CsPtGe3 (I4mm)

CsPtGe3 was modelled from SrPtGe3 (I4mm) by replacing Sr by Cs.

We optimised the atoms and lattice with plane-wave PBEsol in VASP, keeping the symmetry. For comparison we relaxed it with the machine-learned potential PET-OMat-S and LDA (GPAW).

Computing times, on virtual CPUs of a shared server
Method | k-points | One run
PBEsol (VASP) | 9×9×9 | not given
LDA (GPAW) | 9×9×9 | 3.4 min on 2 CPUs
r2SCAN (GPAW) | 9×9×9 | 2.7 min on 4 CPUs
PET-OMat-S | n/a | under 1 s on 1 CPU
One run is the wall time to compute the 5-atom cell from scratch, at fixed geometry with those k-points, plus any analysis of its bands, orbitals and charges, which differs between methods.

The density of states is a broadened average over interpolated bands, and can be 20% or more from the value at the Fermi level itself.

The crystal is tetragonal (I4mm). Its primitive cell in extended XYZ format, in Å:
5
Lattice="0 4.5843 0 -4.5843 0 0 2.2921 -2.2921 5.276" pbc="T T T"
Ge -2.292 0 2.684
Ge 0 2.292 2.684
Ge 0 0 4.192
Cs 0 0 0.05
Pt -2.292 2.292 1.574

Property | Method and value
Formation energy (eV/atom) | PBEsol gives −0.203, PET-OMat-S gives −0.169, LDA gives −0.234
Volume per atom (Å³) | PBEsol gives 22.18, PET-OMat-S gives 23.75, LDA gives 21.60
Bulk modulus (GPa) | PET-OMat-S gives 30
Density of states at E_F (states/eV per atom) | PBEsol gives 0.42, LDA gives 0.42

It has no band gap in PBEsol, and the states at the Fermi level are mainly Ge p and Pt d. With 12×12×12 k-points in place of 9×9×9, PBEsol gives a density of states at E_F of 0.47 states/eV per atom.

At 0 K, PET-OMat-S finds no imaginary vibration in a supercell of 40 atoms.